Computed properties of ReAg (Cmmm)

ReAg was modelled from WAg (Cmmm; itself made from W by substitution) by replacing W by Re.

Method
We optimised the atoms and lattice with plane-wave PBE in VASP, keeping the symmetry. For comparison we relaxed it with the machine-learned potential PET-OMat-S.

Computing times, on virtual CPUs of a shared server
Method | k-points | One run
PBE (VASP) | 15×15×8 | 49 s on 1 CPU
r2SCAN (VASP) | 15×15×8 | 1.7 min on 1 CPU
PET-OMat-S | n/a | under 1 s on 1 CPU
One run is the wall time to compute the 2-atom cell from scratch, at fixed geometry with those k-points, plus any analysis of its bands, orbitals and charges, which differs between methods.

A machine-learned potential finds that this structure, once disturbed, distorts and gains at least 147 meV per atom. The density of states is a broadened average over interpolated bands, and can be 20% or more from the value at the Fermi level itself. The Fermi velocity is from interpolated bands, which at times puts it 10 to 20% too low.

Structure
data_ReAg
_symmetry_space_group_name_H-M 'Cmmm'
_symmetry_Int_Tables_number 65
_cell_length_a 3.03
_cell_length_b 4.354
_cell_length_c 4.885
_cell_angle_alpha 90
_cell_angle_beta 90
_cell_angle_gamma 90
loop_
_atom_site_label
_atom_site_fract_x
_atom_site_fract_y
_atom_site_fract_z
Ag1 0 0 0
Re1 0 0.5 0.5

Properties
Property | PBE | PET-OMat-S
Formation energy (eV/atom) | 0.704 | 0.692
Volume per atom (Å³) | 16.11 | 16.21
Density of states at E_F (states/eV per atom) | 0.81 | n/a
Highest phonon at Γ (cm⁻¹) | 178 | 176
Mean Fermi velocity (10⁵ m/s) | 5.3 | n/a

It has no band gap in PBE, and the states at the Fermi level are mainly Re d. Local-orbital vdW-DF2 in the program SIESTA disagrees on the volume per atom, giving 17.63 Å³.

Stability
At 0 K, PBE finds it unstable, with imaginary vibration at the zone centre (down to 40i cm⁻¹). In PBE it is unstable against its elements.